Computed properties of Co2Cu4Al (C2/m)

The starting structure is that of Cu (Fm-3m), with 2/7 of the Cu replaced by Co and 1/7 of the Cu replaced by Al in one ordered arrangement.

How was it computed?
Structure relaxed by PBEsol in the program VASP. Also run on that structure: GAM (VASP). Relaxed separately: the machine-learned potential PET-OMat-S.

Computing times, on virtual CPUs of a shared Intel Xeon server
Method | k-points | One run
PBEsol (VASP) | 14×14×7 | not given
GAM (VASP) | 14×14×7 | not given
PET-OMat-S | n/a | under 1 s on 1 CPU
PBEsol+DMFT (w2dynamics) | 14×14×6 | 7.2 min on 16 CPUs
One run is the wall time to compute the 7-atom cell from scratch, at fixed geometry with those k-points, plus any analysis of its bands, orbitals and charges, which differs between methods. DMFT's k-points and times are for primitive cells, which can have fewer atoms, and one run covers its bands and all the iterations of its loop.

GAM is a nonseparable gradient functional of the Minnesota family, made for molecules, including those with transition metals. The density of states is a broadened average over interpolated bands, and can be 20% or more from the value at the Fermi level itself. The spins were started parallel, and another order may lie lower.

Where are the atoms?
The crystal is monoclinic (C2/m). Its primitive cell in extended XYZ format, in Å:
7
Lattice="-2.5887 0 0 1.2944 5.2497 -0.0018 0 -2.1052 -5.8233" pbc="T T T"
Al -1.294 -1.053 -2.912
Co 0 0.906 -3.659
Co -1.294 2.239 -2.166
Cu -1.294 2.799 -4.615
Cu 0 0.345 -1.21
Cu 0 3.568 -0.431
Cu -1.294 -0.424 -5.394

What does the calculation predict?
Property | PBEsol | PET-OMat-S | GAM
Formation energy (eV/atom) | −0.031 | −0.033 | n/a
Spin moment per atom (μB) | 0.24 | n/a | 0.40
Volume per atom (Å³) | 11.31 | 11.76 | n/a
Bulk modulus (GPa) | n/a | 146 | n/a
Density of states at E_F (states/eV per atom) | 0.81 | n/a | 0.77

It has no band gap in PBEsol, and the states at the Fermi level are mainly Co d. The force field EAM disagrees on the bulk modulus, giving 95 GPa. Dynamical mean-field theory (PBEsol+DMFT in w2dynamics; U = 7.3 eV and J = 0.88 eV on Co d) describes the paramagnet at 600 K. Such results depend on U and J. The paramagnet is a Fermi liquid. It has a mass enhancement of 1.6 and no large unscreened d moment.

What is known of its stability?
At 0 K, PET-OMat-S finds no imaginary vibration in a supercell of 56 atoms.